Relaxed structures from a DFT study of interstitial P in BeO (P63mc)

They can include metastable forms and reference structures, such as a clean host or a free molecule. Learned potentials proposed many of the starting structures, and made any amorphous part.

A periodic cell (Be52O52P, net moment 1 μB), relaxed in r2SCAN with forces of up to 0.12 eV/Å left:
105
Lattice="6.7271 6.991 0 -2.6908 9.3213 0 4.0363 2.3303 8.741" pbc="T T T"
Be 0 6.215 0.013
O 1.384 8.44 1.491
O 2.807 10.903 1.492
O -0.106 10.956 1.524
O 1.32 3.923 1.626
O 4.038 3.872 1.647
O 2.705 6.189 1.628
O 5.385 6.221 1.63
O -1.339 8.569 1.639
O 4.026 8.551 1.625
O 6.68 8.572 1.633
Be 1.443 10.049 1.617
O 5.399 10.894 1.633
O 4.033 13.225 1.641
O -0.007 6.237 1.654
Be 2.701 7.735 2.148
Be 2.654 3.162 2.159
Be 4.052 5.426 2.167
Be 1.333 5.463 2.172
Be 0.021 7.801 2.165
Be 5.356 7.774 2.167
Be -1.408 10.126 2.151
Be 4.07 10.111 2.151
Be 6.719 10.122 2.171
Be 2.7 12.406 2.162
Be 5.378 12.45 2.169
Be 4.04 14.772 2.169
P 0.993 10.307 3.439
O 2.574 3.288 3.826
O 4.06 5.411 3.816
O 1.308 5.495 3.829
O 2.716 7.661 3.797
O 5.308 7.773 3.818
O 7.851 7.806 3.824
O 4.142 10.126 3.803
O 6.718 10.134 3.827
O 5.375 12.458 3.831
O 4.034 14.773 3.824
O 0.015 7.798 3.854
O 2.715 12.409 3.85
Be 2.723 6.158 4.347
Be 2.292 1.789 4.45
Be 4.022 3.875 4.363
Be 1.28 3.986 4.368
Be 5.37 6.225 4.35
Be 3.99 8.553 4.353
Be 6.591 8.571 4.363
Be 5.424 10.905 4.356
Be 4.043 13.247 4.366
Be 6.696 13.229 4.367
Be 5.361 15.586 4.362
Be 1.436 8.268 4.557
O 1.926 9.764 4.598
Be 2.977 10.941 4.551
O 4.04 3.887 6.011
O 2.709 6.189 6.003
O 5.373 6.232 6.001
O 4.005 8.556 6.015
O 6.693 8.559 6.013
O 9.369 8.581 6.025
O 5.402 10.887 6.021
O 8.066 10.89 6.009
O 6.703 13.19 6.023
O 4.052 13.257 6.023
O 5.38 15.564 6.007
O 1.322 8.366 6.172
O 2.832 10.999 6.163
Be 1.39 10.079 6.409
Be 4.043 5.435 6.54
Be 5.358 7.782 6.545
Be 6.74 10.103 6.533
Be 5.372 12.434 6.545
Be 8.081 12.43 6.53
Be 4.036 14.805 6.531
Be 2.694 3.129 6.562
Be 2.706 7.721 6.612
Be 8.054 7.777 6.564
Be 4.069 10.101 6.593
Be 2.708 12.496 6.592
Be 6.681 14.734 6.59
O 4.039 5.449 8.189
O 6.718 5.479 8.169
O 2.707 7.759 8.235
O 5.376 7.782 8.193
O 8.074 7.768 8.2
O 4.037 10.078 8.201
O 6.756 10.084 8.159
O 9.419 10.11 8.196
O 5.378 12.429 8.223
O 8.1 12.426 8.156
O 2.668 12.463 8.209
O 6.7 14.776 8.206
O 8.078 17.097 8.169
Be 5.396 10.8 8.646
Be 6.795 13.239 8.645
Be 4.02 3.906 8.736
Be 5.37 6.238 8.723
Be 6.736 8.537 8.724
Be 9.433 8.546 8.709
Be 2.683 10.886 8.707
Be 8.078 10.877 8.715
Be 9.43 13.208 8.738
Be 3.979 13.262 8.674
Be 5.373 15.543 8.739
Be 8.071 15.557 8.715

A periodic cell (Be52O52P, charge +4, net moment 1 μB), relaxed in HSE06:
105
Lattice="6.7271 6.991 0 -2.6908 9.3213 0 4.0363 2.3303 8.741" pbc="T T T"
O 1.317 3.878 1.628
O -0.042 6.222 1.595
O 2.674 6.224 1.628
O 5.403 6.231 1.602
O -1.357 8.528 1.615
O 1.344 8.542 1.613
O 4.032 8.54 1.619
O 6.727 8.546 1.621
O -0.012 10.833 1.598
O 2.671 10.892 1.603
O 5.366 10.869 1.613
O 3.988 13.193 1.6
O 3.835 3.991 1.864
Be 1.245 5.484 2.037
Be 2.557 2.953 2.119
Be 4.093 5.612 2.118
Be -0.008 7.777 2.135
Be -1.382 10.058 2.148
Be 5.359 12.407 2.143
Be 2.682 7.809 2.161
Be 5.387 7.804 2.157
Be 1.35 10.076 2.156
Be 4.037 10.088 2.157
Be 6.672 10.081 2.165
Be 2.723 12.39 2.215
Be 4.047 14.744 2.154
Be 2.741 4.621 3.263
O 2.656 3.152 3.824
O 1.432 5.373 3.756
O 3.969 5.426 3.826
O 0.013 7.745 3.783
O 5.372 7.746 3.801
O 2.693 7.786 3.805
O 8.074 7.766 3.794
O 1.339 10.113 3.791
O 4.031 10.088 3.798
O 6.697 10.072 3.813
O 2.716 12.405 3.825
O 5.393 12.411 3.783
O 4.019 14.739 3.795
Be 5.416 6.234 4.35
Be 6.705 8.519 4.331
Be 1.351 8.563 4.309
Be 4.045 8.557 4.347
Be 0.002 10.817 4.347
Be 5.354 10.858 4.345
Be 4.071 13.183 4.337
Be 6.701 13.196 4.303
Be 5.384 15.519 4.265
Be 2.706 10.836 4.356
Be 4.176 3.792 4.482
Be 2.684 6.359 4.456
Be 7.934 10.79 4.458
O 1.366 8.546 5.946
O 6.749 13.166 5.927
O 5.389 15.517 5.923
O 4.054 3.863 6.029
O 2.693 6.214 6.019
O 5.387 6.193 5.986
O 4.047 8.531 5.993
O 6.733 8.519 5.993
O 9.417 8.53 5.982
O 8.063 10.849 6.021
O 2.698 10.864 5.99
O 5.388 10.855 5.988
O 4.054 13.193 5.988
Be 6.766 14.729 6.303
Be 8.075 7.747 6.356
Be 4.047 14.739 6.36
Be 2.691 3.087 6.542
Be 4.042 5.428 6.544
Be 2.702 7.78 6.527
Be 5.378 7.759 6.511
Be 1.367 10.086 6.5
Be 4.044 10.086 6.517
Be 6.709 10.072 6.542
Be 2.72 12.395 6.544
Be 5.4 12.395 6.495
Be 8.076 12.409 6.532
O 6.744 14.737 7.977
O 4.056 5.427 8.181
O 6.837 5.459 8.186
O 8.101 7.627 8.201
O 2.687 7.757 8.169
O 5.379 7.753 8.187
O 4.044 10.087 8.169
O 6.742 10.054 8.184
O 9.425 10.072 8.175
O 2.709 12.423 8.178
O 5.406 12.399 8.16
O 8.079 12.405 8.172
O 8.092 17.074 8.163
Be 4.047 3.878 8.717
Be 5.292 6.253 8.731
Be 4.011 8.555 8.682
Be 6.642 8.572 8.731
Be 9.545 8.591 8.727
Be 5.385 10.839 8.707
Be 8.084 10.85 8.719
Be 2.716 10.862 8.706
Be 4.055 13.055 8.722
Be 6.751 13.072 8.724
Be 9.412 13.19 8.713
P 5.5 15.44 8.717
Be 8.172 15.565 8.715

A periodic cell (Be52O52P, charge +2, net moment 1 μB), relaxed in HSE06:
105
Lattice="6.7271 6.991 0 -2.6908 9.3213 0 4.0363 2.3303 8.741" pbc="T T T"
Be 1.359 3.893 0.011
Be -0.002 6.214 0.006
Be 1.312 8.551 0.01
Be 0.015 10.865 0.005
Be 2.676 10.906 0.001
Be 5.394 10.885 0.011
Be 1.323 13.16 0.009
Be 4.719 7.348 1.202
O 5.267 5.82 1.405
O 3.809 8.61 1.51
O 2.734 6.242 1.63
O -1.352 8.535 1.644
O 1.394 3.949 1.667
O 0.012 6.21 1.659
O 1.289 8.546 1.664
O 0.059 10.861 1.665
O 2.704 10.885 1.651
O 5.406 10.859 1.669
O 1.307 13.112 1.665
O 4.064 13.156 1.652
O 6.971 8.748 1.757
Be 2.693 3.082 2.213
Be 3.983 5.294 2.179
Be 1.371 5.481 2.192
Be -0.011 7.744 2.193
Be 2.599 7.796 2.196
Be -1.122 10.037 2.248
Be 1.39 10.1 2.194
Be 4.026 10.116 2.17
Be 2.694 12.409 2.191
Be 5.392 12.425 2.197
Be 4.025 14.686 2.15
Be 6.798 10.298 2.257
P 6.023 7.706 2.554
O 4.069 5.448 3.833
O 1.384 5.474 3.844
O 0.003 7.774 3.837
O 2.726 7.792 3.83
O 4.055 10.115 3.824
O 2.699 12.436 3.849
O 5.398 12.437 3.842
O 4.031 14.748 3.838
O 2.707 3.116 3.873
O 8.128 7.79 3.895
O 1.372 10.104 3.85
O 6.783 10.168 3.892
O 5.499 7.948 4.036
Be 1.4 3.948 4.41
Be 4.052 3.871 4.394
Be 2.718 6.243 4.378
Be 1.347 8.547 4.376
Be 3.97 8.638 4.431
Be 0.071 10.895 4.414
Be 2.709 10.893 4.374
Be 5.39 10.908 4.395
Be 4.052 13.181 4.384
Be 6.739 13.218 4.377
Be 5.398 15.513 4.396
Be 5.399 6.066 4.475
Be 6.912 8.701 4.557
O 2.716 6.227 6.018
O 5.387 6.21 6.047
O 1.356 8.533 6.01
O 4.04 8.56 6.037
O 2.711 10.882 6.017
O 5.385 10.886 6.026
O 4.037 13.204 6.031
O 6.732 13.212 6.016
O 5.38 15.521 6.017
O 4.031 3.88 6.066
O 9.438 8.55 6.067
O 6.762 8.578 6.092
O 8.098 10.893 6.069
Be 2.689 3.102 6.549
Be 1.394 10.074 6.527
Be 8.084 12.476 6.538
Be 4.031 5.442 6.581
Be 8.074 7.735 6.551
Be 2.699 7.77 6.568
Be 5.381 7.778 6.575
Be 4.047 10.113 6.573
Be 6.717 10.134 6.574
Be 2.705 12.422 6.564
Be 5.39 12.437 6.561
Be 4.049 14.742 6.582
Be 6.734 14.757 6.554
O 8.017 7.708 8.146
O 4.036 5.426 8.23
O 6.712 5.413 8.219
O 2.708 7.752 8.212
O 5.37 7.762 8.207
O 4.035 10.098 8.212
O 6.686 10.103 8.184
O 2.679 12.421 8.23
O 5.385 12.43 8.212
O 8.071 12.492 8.176
O 6.723 14.768 8.207
O 8.129 17.032 8.154
O 9.373 10.057 8.408
Be 9.433 8.278 8.579
Be 7.91 11.014 8.634
Be 4.076 3.908 8.7
Be 6.699 8.531 8.696
Be 2.7 10.857 8.729
Be 8.095 15.489 8.74

A periodic cell (Be52O52P, net moment 1 μB), relaxed in HSE06:
105
Lattice="6.7271 6.991 0 -2.6908 9.3213 0 4.0363 2.3303 8.741" pbc="T T T"
Be -1.346 8.549 0
Be 5.381 10.867 0.011
Be 4.041 13.198 0.01
O 5.353 6.094 1.475
O 3.928 8.572 1.475
O 6.845 8.597 1.527
O 1.386 3.91 1.622
O 0.008 6.211 1.637
O 2.701 6.218 1.614
Be 5.283 7.701 1.592
O 1.324 8.549 1.636
O -1.365 8.55 1.649
O 0.046 10.869 1.636
O 2.72 10.874 1.643
O 1.361 13.178 1.633
O 5.395 10.857 1.659
O 4.049 13.203 1.655
Be 4.032 5.402 2.141
Be 2.662 7.774 2.141
Be 2.714 3.102 2.162
Be 1.366 5.455 2.163
Be -0.015 7.764 2.167
Be -1.283 10.102 2.167
Be 1.379 10.098 2.175
Be 4.053 10.061 2.171
Be 6.784 10.137 2.157
Be 2.711 12.419 2.177
Be 5.394 12.424 2.175
Be 4.008 14.768 2.171
P 5.735 7.965 3.418
O 2.728 3.098 3.826
O 4.012 5.338 3.801
O 1.389 5.497 3.82
O -0.033 7.762 3.816
O 2.594 7.797 3.798
O 1.419 10.102 3.831
O 6.874 10.27 3.831
O 2.72 12.418 3.832
O 5.398 12.424 3.823
O 5.6 17.1 3.836
O 4.056 10.068 3.855
O 4.005 14.751 3.853
Be 1.286 8.544 4.347
Be 4.044 3.834 4.356
Be 1.443 3.986 4.367
Be 2.724 6.249 4.352
Be 7.134 8.771 4.434
Be 0.128 10.883 4.375
Be 2.731 10.888 4.37
Be 5.431 10.872 4.365
Be 4.071 13.18 4.368
Be 6.741 13.212 4.35
Be 5.381 15.547 4.366
Be 5.295 5.938 4.558
O 4.82 7.446 4.608
Be 3.754 8.605 4.565
O 4.035 3.861 6.022
O 2.721 6.238 6.013
O 1.315 8.542 6.005
O 9.442 8.546 6.028
O 6.779 8.567 5.999
O 2.693 10.902 6.012
O 5.395 10.87 6.01
O 8.109 10.894 6.024
O 4.076 13.168 6.014
O 6.743 13.205 6
O 5.38 15.52 6.01
O 5.418 6.027 6.168
O 3.89 8.66 6.18
Be 5.338 7.739 6.395
Be 2.705 3.099 6.55
Be 8.077 7.743 6.537
Be 1.369 10.091 6.536
Be 6.73 10.103 6.536
Be 2.71 12.43 6.539
Be 5.414 12.413 6.543
Be 8.095 12.455 6.528
Be 6.724 14.755 6.544
Be 4.024 5.403 6.6
Be 2.642 7.778 6.618
Be 4.021 10.158 6.612
Be 4.083 14.694 6.605
O 4.024 5.443 8.211
O 6.76 5.409 8.231
O 8.056 7.734 8.154
O 2.675 7.753 8.244
O 5.378 7.764 8.159
O 4.038 10.128 8.241
O 6.704 10.088 8.153
O 9.422 10.087 8.227
O 2.722 12.423 8.175
O 5.41 12.424 8.194
O 8.078 12.451 8.161
O 6.737 14.757 8.197
O 8.102 17.067 8.166
Be 9.416 8.454 8.626
Be 8.006 10.908 8.625
Be 4.103 3.907 8.677
Be 5.401 6.226 8.704
Be 4.047 8.541 8.715
Be 6.712 8.53 8.687
Be 5.381 10.88 8.738
Be 4.068 13.191 8.739
Be 6.741 13.21 8.731
Be 5.392 15.515 8.735

A periodic cell (Be52O52P, charge -2, net moment 1 μB), relaxed in HSE06:
105
Lattice="6.7271 6.991 0 -2.6908 9.3213 0 4.0363 2.3303 8.741" pbc="T T T"
Be 1.279 3.993 0.029
Be 5.423 6.244 0.002
Be 5.486 11.001 0.025
O 0.023 4.741 0.492
O 2.855 6.205 1.648
O 1.409 8.645 1.638
O 6.735 8.621 1.635
O -1.349 8.673 1.641
O 0.046 10.876 1.641
O 2.686 10.907 1.647
O 3.948 13.227 1.647
O 4.075 3.896 1.655
P 0.029 6.2 1.688
O 5.457 6.249 1.651
O 4.032 8.529 1.652
O 1.542 3.792 1.797
O 5.216 10.794 1.799
Be 2.793 3.063 2.23
Be 4.144 5.451 2.174
Be 2.695 7.743 2.165
Be 5.412 7.812 2.161
Be 3.967 10.047 2.225
Be 1.384 10.146 2.166
Be -1.349 10.193 2.159
Be 6.741 10.224 2.165
Be 2.682 12.448 2.177
Be 4.102 14.773 2.171
Be 1.637 5.312 2.325
Be 0.019 8.059 2.254
Be 5.148 12.316 2.331
O 4.097 5.445 3.828
O 2.705 7.772 3.826
O 5.414 7.798 3.813
O 8.1 7.813 3.816
O 1.37 10.133 3.82
O 6.754 10.148 3.845
O 2.715 12.443 3.836
O 4.077 14.78 3.83
O 2.757 3.093 3.881
O 0.01 7.873 3.893
O 4.011 10.086 3.878
O 1.464 5.413 3.954
O 5.315 12.418 3.963
Be 5.426 6.235 4.342
Be 6.769 8.602 4.324
Be 6.755 13.218 4.282
Be 1.395 3.88 4.404
Be 4.075 3.887 4.373
Be 2.753 6.226 4.394
Be 4.05 8.549 4.355
Be 1.365 8.589 4.356
Be 0.033 10.887 4.382
Be 2.7 10.897 4.375
Be 5.39 10.873 4.387
Be 4.033 13.238 4.419
Be 5.389 15.585 4.389
O 6.81 8.603 5.934
O 4.068 3.872 5.982
O 2.735 6.239 6
O 5.418 6.233 5.963
O 1.329 8.607 5.952
O 4.066 8.565 5.978
O 9.448 8.564 6.021
O 2.703 10.905 6.001
O 5.426 10.893 6.016
O 8.115 10.895 6.047
O 4.045 13.243 6.05
O 6.758 13.24 6.001
O 5.382 15.575 6.026
Be 5.48 7.805 6.443
Be 4.072 5.429 6.517
Be 2.656 7.806 6.46
Be 4.066 10.141 6.506
Be 5.418 12.46 6.543
Be 6.738 14.787 6.536
Be 2.724 3.127 6.564
Be 8.104 7.801 6.556
Be 1.37 10.125 6.556
Be 6.768 10.124 6.556
Be 2.713 12.448 6.568
Be 8.111 12.469 6.562
Be 4.039 14.8 6.583
O 2.492 7.888 7.979
O 5.634 7.884 7.966
O 4.071 5.274 8.056
O 4.071 10.181 8.085
O 6.743 5.467 8.21
O 8.148 7.795 8.198
O 9.434 10.101 8.207
O 6.779 10.154 8.202
O 2.731 12.426 8.199
O 5.413 12.463 8.186
O 8.096 12.467 8.205
O 6.7 14.79 8.184
O 8.093 17.144 8.2
Be 4.069 8.453 8.417
Be 4.067 3.879 8.712
Be 6.799 8.589 8.713
Be 2.748 10.878 8.724
Be 5.397 10.89 8.713
Be 8.107 10.929 8.738
Be 4.06 13.241 8.724
Be 6.757 13.237 8.724
Be 5.381 15.559 8.735
Be 8.05 15.583 8.71

A periodic cell (Be52O52P, charge -2, net moment 1 μB), relaxed in HSE06:
105
Lattice="6.7271 6.991 0 -2.6908 9.3213 0 4.0363 2.3303 8.741" pbc="T T T"
Be 1.362 13.233 0.007
Be 5.254 11.127 0.234
O -0.029 4.245 0.667
P 0.042 6.087 1.623
O 2.859 6.236 1.641
O 5.448 6.297 1.638
O 1.381 8.606 1.638
O 4.02 8.566 1.647
O -1.342 8.652 1.645
O 6.745 8.662 1.586
O 0.026 10.875 1.638
O 2.584 10.902 1.644
O 3.935 13.294 1.647
O 1.426 13.235 1.655
O 1.673 3.849 1.918
O 4.961 10.956 1.856
Be 0.119 3.353 1.987
Be 5.418 7.874 2.142
Be -1.36 10.209 2.149
Be 4.147 5.468 2.166
Be 2.706 7.754 2.165
Be 1.326 10.121 2.174
Be 2.693 12.45 2.171
Be 4.075 14.815 2.168
Be 2.856 3.058 2.257
Be 1.683 5.329 2.341
Be 0.005 8.001 2.256
Be 3.859 10.069 2.264
Be 5.097 12.401 2.374
O 4.1 5.454 3.819
O 2.707 7.773 3.827
O 5.411 7.827 3.793
O 8.087 7.817 3.813
O 1.357 10.11 3.832
O 6.743 10.174 3.828
O 2.733 12.437 3.825
O 4.079 14.793 3.818
O 2.78 3.065 3.903
O 0.016 7.848 3.881
O 3.985 10.081 3.904
O 1.461 5.446 3.969
O 5.33 12.459 3.981
Be 4.084 3.872 4.347
Be 5.439 6.262 4.309
Be 6.758 8.635 4.311
Be 6.765 13.219 4.333
Be 1.392 3.884 4.362
Be 2.759 6.233 4.402
Be 1.371 8.573 4.371
Be 4.045 8.552 4.359
Be 0.026 10.875 4.391
Be 2.687 10.896 4.385
Be 5.392 10.885 4.356
Be 4.032 13.252 4.425
Be 5.392 15.589 4.38
O 4.065 3.835 5.925
O 5.455 6.261 5.907
O 2.755 6.238 6.014
O 9.441 8.547 6.029
O 1.354 8.583 5.985
O 4.059 8.562 5.986
O 6.789 8.601 5.953
O 2.698 10.902 6.006
O 5.418 10.899 6.008
O 8.112 10.898 6.042
O 4.042 13.247 6.05
O 6.769 13.239 6.027
O 5.401 15.571 6.018
Be 4.127 5.402 6.423
Be 5.457 7.798 6.438
Be 2.725 3.128 6.537
Be 2.685 7.782 6.507
Be 4.064 10.147 6.487
Be 6.765 10.13 6.543
Be 5.416 12.458 6.539
Be 6.747 14.786 6.549
Be 8.096 7.797 6.552
Be 1.369 10.121 6.556
Be 2.706 12.455 6.571
Be 8.137 12.465 6.571
Be 4.051 14.798 6.577
O 4.362 5.16 7.864
O 5.504 7.819 8.002
O 2.579 7.881 8.069
O 4.076 10.166 8.084
O 6.802 5.469 8.206
O 8.12 7.8 8.196
O 6.764 10.133 8.198
O 9.444 10.123 8.186
O 2.767 12.37 8.201
O 5.417 12.45 8.182
O 8.114 12.484 8.23
O 6.736 14.792 8.195
O 8.089 17.143 8.198
Be 4.069 8.569 8.412
Be 5.27 6.251 8.591
Be 4.114 3.89 8.661
Be 6.755 8.558 8.717
Be 9.449 8.598 8.732
Be 2.749 10.873 8.728
Be 5.401 10.892 8.71
Be 8.111 10.93 8.738
Be 4.062 13.241 8.721
Be 6.73 13.233 8.736
Be 8.06 15.61 8.726

A periodic cell (Be52O52P, charge +4, net moment 1 μB), relaxed in DD-RSH-CAM:
105
Lattice="6.7271 6.991 0 -2.6908 9.3213 0 4.0363 2.3303 8.741" pbc="T T T"
O 1.316 3.873 1.612
O -0.037 6.218 1.598
O 2.676 6.223 1.611
O 5.399 6.226 1.595
O -1.355 8.529 1.619
O 1.346 8.543 1.613
O 4.03 8.543 1.617
O 6.724 8.543 1.617
O -0.009 10.836 1.593
O 2.666 10.898 1.602
O 5.365 10.868 1.612
O 3.985 13.196 1.602
O 3.843 3.981 1.939
Be 1.257 5.476 2.047
Be 2.573 2.967 2.101
Be 4.088 5.589 2.101
Be -0.002 7.773 2.139
Be -1.379 10.065 2.148
Be 5.36 12.404 2.143
Be 2.684 7.802 2.157
Be 5.382 7.801 2.154
Be 1.349 10.077 2.16
Be 4.037 10.09 2.159
Be 6.676 10.081 2.159
Be 2.71 12.398 2.228
Be 4.043 14.745 2.157
Be 2.782 4.595 3.292
O 1.46 5.359 3.744
O 2.653 3.142 3.841
O 3.977 5.432 3.842
O 0.014 7.742 3.788
O 5.372 7.747 3.797
O 2.693 7.783 3.804
O 8.075 7.763 3.794
O 1.342 10.107 3.792
O 4.032 10.087 3.8
O 6.699 10.074 3.809
O 2.723 12.398 3.841
O 5.398 12.411 3.783
O 4.022 14.738 3.796
Be 5.417 6.237 4.346
Be 6.703 8.524 4.321
Be 1.357 8.559 4.312
Be 4.044 8.555 4.346
Be 0.006 10.815 4.343
Be 5.357 10.855 4.345
Be 4.073 13.178 4.335
Be 6.692 13.199 4.308
Be 5.385 15.52 4.263
Be 2.71 10.831 4.364
Be 4.191 3.782 4.501
Be 2.695 6.353 4.451
Be 7.943 10.784 4.453
O 6.749 13.173 5.927
O 5.387 15.519 5.917
O 4.057 3.861 6.038
O 2.693 6.215 6.018
O 5.39 6.196 5.98
O 1.36 8.544 5.951
O 4.044 8.53 5.994
O 6.728 8.52 5.981
O 9.418 8.53 5.975
O 2.697 10.861 6
O 5.387 10.857 5.989
O 8.062 10.853 6.019
O 4.056 13.19 5.984
Be 8.072 7.757 6.329
Be 4.042 14.735 6.337
Be 6.764 14.731 6.309
Be 2.688 3.085 6.544
Be 4.043 5.431 6.544
Be 2.699 7.778 6.529
Be 5.375 7.761 6.508
Be 1.364 10.086 6.505
Be 4.045 10.085 6.522
Be 6.711 10.074 6.538
Be 5.4 12.395 6.496
Be 8.075 12.412 6.531
Be 2.721 12.394 6.555
O 6.723 14.746 7.993
O 4.046 5.434 8.181
O 6.838 5.47 8.158
O 8.086 7.636 8.158
O 2.687 7.761 8.176
O 5.378 7.756 8.188
O 4.042 10.087 8.178
O 6.734 10.063 8.182
O 9.43 10.073 8.179
O 2.712 12.421 8.189
O 5.399 12.399 8.168
O 8.071 12.402 8.174
O 8.09 17.076 8.175
P 5.481 15.465 8.641
Be 4.048 3.885 8.716
Be 5.265 6.265 8.733
Be 4.014 8.556 8.686
Be 6.625 8.591 8.728
Be 9.545 8.597 8.725
Be 5.381 10.84 8.707
Be 8.085 10.845 8.717
Be 2.716 10.861 8.71
Be 6.745 13.044 8.737
Be 4.053 13.057 8.723
Be 9.4 13.191 8.713
Be 8.19 15.577 8.73

A periodic cell (Be52O52P, charge +2, net moment 1 μB), relaxed in DD-RSH-CAM:
105
Lattice="6.7271 6.991 0 -2.6908 9.3213 0 4.0363 2.3303 8.741" pbc="T T T"
Be 1.357 3.893 0.013
Be -0.004 6.211 0.005
Be 1.307 8.549 0.007
Be 0.015 10.864 0.006
Be 5.391 10.882 0.013
Be 1.322 13.157 0.003
Be 4.765 7.379 1.195
O 5.255 5.841 1.409
O 3.803 8.596 1.503
O 2.713 6.232 1.63
O -1.352 8.539 1.649
O 1.391 3.95 1.669
O 0.006 6.21 1.658
O 1.288 8.542 1.663
O 0.067 10.861 1.668
O 2.704 10.884 1.651
O 5.405 10.857 1.672
O 1.307 13.117 1.662
O 4.06 13.158 1.652
O 6.985 8.749 1.804
Be 4.021 14.686 2.148
Be 2.697 3.086 2.209
Be 3.979 5.302 2.163
Be 1.367 5.48 2.19
Be -0.012 7.743 2.192
Be 2.599 7.788 2.186
Be 1.392 10.096 2.192
Be 4.02 10.116 2.168
Be 2.691 12.408 2.188
Be 5.389 12.426 2.196
Be -1.11 10.042 2.254
Be 6.803 10.299 2.264
P 6.038 7.742 2.574
O 4.07 5.442 3.835
O 1.386 5.476 3.845
O 0.002 7.773 3.839
O 2.73 7.794 3.83
O 4.052 10.118 3.826
O 2.7 12.433 3.849
O 5.397 12.435 3.844
O 4.03 14.744 3.842
O 2.707 3.113 3.873
O 8.133 7.791 3.898
O 1.374 10.103 3.85
O 6.791 10.182 3.9
O 5.526 7.992 4.02
Be 4.049 3.865 4.382
Be 1.397 3.953 4.407
Be 2.718 6.245 4.374
Be 1.348 8.547 4.375
Be 3.968 8.647 4.431
Be 0.07 10.888 4.411
Be 2.707 10.892 4.373
Be 5.394 10.91 4.398
Be 4.056 13.177 4.381
Be 6.741 13.217 4.377
Be 5.401 15.515 4.4
Be 5.4 6.016 4.484
Be 6.914 8.712 4.565
O 2.715 6.226 6.018
O 5.387 6.202 6.043
O 1.357 8.534 6.012
O 4.039 8.561 6.033
O 2.709 10.879 6.019
O 5.383 10.887 6.028
O 4.037 13.203 6.03
O 6.732 13.211 6.018
O 5.38 15.519 6.019
O 4.033 3.88 6.062
O 6.766 8.579 6.097
O 9.44 8.55 6.064
O 8.101 10.894 6.068
Be 2.689 3.101 6.508
Be 1.391 10.074 6.532
Be 8.083 12.473 6.541
Be 4.027 5.444 6.577
Be 8.074 7.734 6.555
Be 2.699 7.768 6.566
Be 5.38 7.778 6.569
Be 4.046 10.113 6.574
Be 6.716 10.133 6.577
Be 2.707 12.418 6.558
Be 5.389 12.436 6.561
Be 4.052 14.739 6.584
Be 6.735 14.755 6.554
O 8.019 7.706 8.145
O 4.035 5.424 8.228
O 6.71 5.412 8.22
O 2.706 7.749 8.212
O 5.368 7.759 8.201
O 4.03 10.097 8.213
O 6.682 10.102 8.181
O 2.679 12.421 8.227
O 5.381 12.429 8.212
O 8.067 12.486 8.178
O 6.722 14.763 8.207
O 8.121 17.032 8.159
O 9.379 10.065 8.427
Be 9.424 8.272 8.595
Be 7.897 11.01 8.643
Be 4.074 3.905 8.664
Be 6.695 8.528 8.699
Be 2.697 10.857 8.733
Be 6.711 13.233 8.739
Be 8.094 15.488 8.738

A periodic cell (Be52O52P, net moment 1 μB), relaxed in DD-RSH-CAM:
105
Lattice="6.7271 6.991 0 -2.6908 9.3213 0 4.0363 2.3303 8.741" pbc="T T T"
Be 5.382 10.867 0.008
Be 4.041 13.196 0.008
O 5.353 6.097 1.472
O 3.931 8.569 1.472
O 6.846 8.598 1.525
O 1.387 3.911 1.623
O 0.008 6.212 1.639
O 2.701 6.218 1.616
Be 5.281 7.7 1.595
O 1.324 8.549 1.635
O -1.362 8.55 1.648
O 0.047 10.87 1.633
O 2.719 10.873 1.642
O 1.361 13.179 1.632
O 5.396 10.858 1.657
O 4.048 13.202 1.654
Be 4.033 5.4 2.139
Be 2.661 7.775 2.14
Be 2.716 3.102 2.161
Be 1.366 5.455 2.163
Be -0.014 7.764 2.168
Be -1.28 10.104 2.162
Be 1.378 10.098 2.173
Be 4.052 10.063 2.167
Be 6.786 10.139 2.154
Be 2.711 12.418 2.175
Be 5.393 12.424 2.176
Be 4.009 14.766 2.167
P 5.731 7.963 3.43
O 2.73 3.099 3.826
O 4.012 5.338 3.805
O 1.387 5.495 3.821
O -0.031 7.763 3.818
O 2.594 7.796 3.802
O 1.416 10.102 3.83
O 6.877 10.269 3.832
O 2.718 12.416 3.832
O 5.397 12.424 3.824
O 5.601 17.105 3.836
O 4.05 10.066 3.857
O 4.004 14.749 3.856
Be 1.288 8.544 4.348
Be 4.042 3.835 4.355
Be 1.439 3.986 4.365
Be 2.718 6.246 4.354
Be 7.138 8.774 4.436
Be 0.127 10.881 4.371
Be 2.728 10.887 4.37
Be 5.431 10.873 4.366
Be 4.069 13.178 4.368
Be 6.74 13.213 4.351
Be 5.384 15.548 4.367
Be 5.29 5.938 4.561
O 4.819 7.444 4.602
Be 3.752 8.6 4.568
O 4.036 3.861 6.022
O 2.72 6.237 6.016
O 1.316 8.543 6.008
O 9.444 8.547 6.027
O 6.785 8.571 6
O 2.693 10.9 6.013
O 5.395 10.87 6.012
O 8.11 10.895 6.023
O 4.074 13.169 6.015
O 6.742 13.205 6.001
O 5.381 15.521 6.012
O 5.415 6.028 6.164
O 3.89 8.655 6.175
Be 5.341 7.74 6.397
Be 2.707 3.1 6.548
Be 8.08 7.745 6.539
Be 1.368 10.091 6.537
Be 6.73 10.105 6.538
Be 2.71 12.427 6.54
Be 5.411 12.414 6.543
Be 8.094 12.454 6.529
Be 6.724 14.756 6.544
Be 4.026 5.401 6.601
Be 2.643 7.779 6.618
Be 4.02 10.151 6.609
Be 4.077 14.697 6.602
O 4.027 5.443 8.209
O 6.76 5.41 8.227
O 8.059 7.734 8.154
O 2.675 7.753 8.242
O 5.38 7.765 8.165
O 4.037 10.127 8.237
O 6.705 10.09 8.154
O 9.423 10.087 8.228
O 2.722 12.424 8.175
O 5.408 12.424 8.194
O 8.077 12.45 8.162
O 6.736 14.756 8.198
O 8.1 17.067 8.167
Be 9.417 8.454 8.628
Be 8.005 10.909 8.627
Be 4.106 3.909 8.679
Be 5.402 6.227 8.705
Be 4.047 8.541 8.717
Be 6.714 8.531 8.687
Be 2.692 10.879 8.739
Be 5.378 10.88 8.736
Be 4.068 13.194 8.737
Be 6.74 13.209 8.729
Be 5.392 15.514 8.733
